Relaxed structures: Zn4SeS3

In Zn4SeS3, one Zn atom in 16 was replaced by Ga or In. All runs used one cell of 32 atoms, in which the atoms and the lattice relaxed.

Ga substituting for Zn in Zn4SeS3 (P-43m), 1 in 16, spin-polarized, relaxed in r2SCAN:
{"group": "R3m", "cell": {"a": 15.563, "c": 9.42}, "sites": [["Ga", "3a", 0, 0, 0.9747], ["S", "9b", 0.0894, 0.1788, 0.9164], ["S", "9b", 0.1653, 0.0827, 0.5838], ["S", "18c", 0.0018, 0.25, 0.2524], ["Se", "3a", 0, 0, 0.2433], ["Se", "9b", 0.1675, 0.335, 0.5846], ["Zn", "9b", 0.082, 0.164, 0.6675], ["Zn", "9b", 0.1675, 0.3351, 0.3271], ["Zn", "9b", 0.1704, 0.0852, 0.3342], ["Zn", "18c", 0.0045, 0.2556, 0.0044]]}

In substituting for Zn in Zn4SeS3 (P-43m), 1 in 16, spin-polarized, relaxed in r2SCAN:
{"group": "R3m", "cell": {"a": 15.638, "c": 9.438}, "sites": [["In", "3a", 0, 0, 0.9614], ["S", "9b", 0.0949, 0.1898, 0.9136], ["S", "9b", 0.1652, 0.0826, 0.5848], ["S", "18c", 0.0028, 0.2499, 0.2535], ["Se", "3a", 0, 0, 0.2481], ["Se", "9b", 0.1681, 0.3362, 0.5841], ["Zn", "9b", 0.0826, 0.1653, 0.6661], ["Zn", "9b", 0.1678, 0.3357, 0.327], ["Zn", "9b", 0.1702, 0.0851, 0.3354], ["Zn", "18c", 0.0041, 0.2578, 0.0061]]}

In substituting for Zn in Zn4SeS3 (P-43m), 1 in 16, spin-polarized, relaxed in PBEsol:
{"group": "R3m", "cell": {"a": 15.538, "c": 9.395}, "sites": [["In", "3a", 0, 0, 0.966], ["S", "9b", 0.0945, 0.189, 0.9127], ["S", "9b", 0.1654, 0.0827, 0.585], ["S", "18c", 0.0027, 0.2499, 0.253], ["Se", "3a", 0, 0, 0.2519], ["Se", "9b", 0.1679, 0.3359, 0.5838], ["Zn", "9b", 0.0824, 0.1648, 0.6656], ["Zn", "9b", 0.1677, 0.3354, 0.3268], ["Zn", "9b", 0.171, 0.0855, 0.336], ["Zn", "18c", 0.0041, 0.2576, 0.0058]]}
